Relaxed structures: Pt5SSe5Te4

The amount of Sb in Pt5SSe5Te4 was varied, by putting it in place of one Pt atom (next to 2 Se and 4 Te) in cells of 30 and 15 atoms. In each cell the atoms and the lattice relaxed.

Pt5SSe5Te4 (Cm), relaxed in r2SCAN+rVV10 (VASP):
{"group": "Cm", "cell": {"a": 33.264, "b": 3.851, "c": 5.25, "beta": 90.2}, "sites": [["Pt", "2a", 0.0952, 0.5, 0.9954], ["Pt", "2a", 0.1971, 0, 0.9928], ["Pt", "2a", 0.3037, 0.5, 0.0118], ["Pt", "2a", 0.405, 0, 0.0139], ["Pt", "2a", 0.4989, 0.5, 0.0102], ["S", "2a", 0.4362, 0.5, 0.2395], ["Se", "2a", 0.0306, 0.5, 0.2561], ["Se", "2a", 0.0625, 0, 0.76], ["Se", "2a", 0.1293, 0, 0.2284], ["Se", "2a", 0.3384, 0, 0.2527], ["Se", "2a", 0.4686, 0, 0.7624], ["Te", "2a", 0.1619, 0.5, 0.7191], ["Te", "2a", 0.233, 0.5, 0.2659], ["Te", "2a", 0.2678, 0, 0.7495], ["Te", "2a", 0.3717, 0.5, 0.7421]]}

Sb substituting for Pt (next to 2 Se and 4 Te) in Pt5SSe5Te4 (Cm), 10% Sb, relaxed in PBE+D3(BJ) (VASP):
30
Lattice="0.0096 3.8791 5.0445 -0.0109 3.885 -5.0489 -16.8178 -1.9382 -0.0313" pbc="T T T"
Se -14.75 1.947 -3.808
Te -4.084 3.885 -3.662
Se -5.33 2.104 -1.487
Se -5.328 5.661 -1.487
Se -15.774 0.001 -1.372
Se -15.81 3.885 -1.398
Te -8.993 3.883 -1.351
S -2.09 3.878 -1.294
Se -12.493 1.955 -1.181
Sb -6.54 0.001 -0.157
Pt -3.144 1.964 -0.139
Pt -6.592 3.883 -0.078
Pt -0.018 3.881 -0.063
Pt -3.142 5.799 -0.142
Pt -13.631 0.002 0.023
Pt -13.667 3.886 -0.003
Pt -10.241 1.96 0.08
Pt -10.242 5.81 0.075
Se -1.035 1.949 1.226
Se -1.034 5.817 1.216
Se -14.721 1.944 1.251
Te -4.294 3.883 1.311
Te -7.888 2.051 1.418
Te -7.891 5.714 1.416
Te -11.414 0.001 1.496
Te -11.455 3.887 1.484
Te -9.228 3.883 3.631
S -2.107 3.882 3.747
Se -12.484 1.929 3.86
Pt -0.028 3.88 4.975

Sb substituting for Pt (next to 2 Se and 4 Te) in Pt5SSe5Te4 (Cm), 20% Sb, relaxed in PBE+D3(BJ) (VASP):
15
Lattice="0 3.887 0 -0.0089 0 5.0799 17.1644 -1.9435 -0.0309" pbc="T T T"
Pt 3.195 1.944 0.052
Pt 6.598 0 0.151
Se 16.161 0 1.163
Se 2.112 0 1.28
Te 13.057 1.944 1.305
Te 8.96 0 1.544
Te 5.412 1.944 1.566
Se 11.922 0 3.441
Se 1.049 1.944 3.71
Te 7.648 1.944 3.738
S 15.097 1.944 3.721
Se 4.35 0 3.966
Pt 14.054 0 4.865
Sb 10.466 1.944 4.925
Pt 0 0 4.996

Sb substituting for Pt (next to 2 Se and 4 Te) in Pt5SSe5Te4 (Cm), 20% Sb, relaxed in r2SCAN+rVV10 (VASP) (doubtful: it relaxed to a cell whose proportions differ from the given one's by over 8%):
15
Lattice="0 3.8527 0 0.0146 0 5.5432 16.8906 -1.9263 0.0449" pbc="T T T"
Pt 3.18 1.926 0.057
Pt 6.543 0 0.155
Se 2.085 0 1.282
Se 15.874 0 1.254
Te 12.816 1.926 1.428
Te 8.837 0 1.637
Te 5.37 1.926 1.587
Se 11.717 0 3.952
Te 7.552 1.926 4.116
Se 1.058 1.926 4.17
S 14.85 1.926 4.262
Se 4.346 0 4.423
Pt 13.805 0 5.426
Sb 10.308 1.926 5.443
Pt 16.902 -1.926 5.513
